Relaxed structures: Pd2Au3In2Sn3

In Pd2Au3In2Sn3, every Sn atom was replaced by Si, Ge or Sb. Each began in the structure of Pd2Au3In2Sn3, and the atoms and the lattice relaxed within its symmetry.

Pd2Au3In2Ge3 (P2/m), held on the lattice of Pd2Au3In2Sn3, relaxed in PBEsol (VASP):
{"group": "P2/m", "cell": {"a": 6.106, "b": 3.281, "c": 10.474, "beta": 100.7}, "sites": [["Au", "1a", 0, 0, 0], ["Au", "2m", 0.1579, 0, 0.4237], ["Ge", "1h", 0.5, 0.5, 0.5], ["Ge", "2n", 0.3593, 0.5, 0.0823], ["In", "2n", 0.1462, 0.5, 0.744], ["Pd", "2m", 0.4849, 0, 0.2717]]}
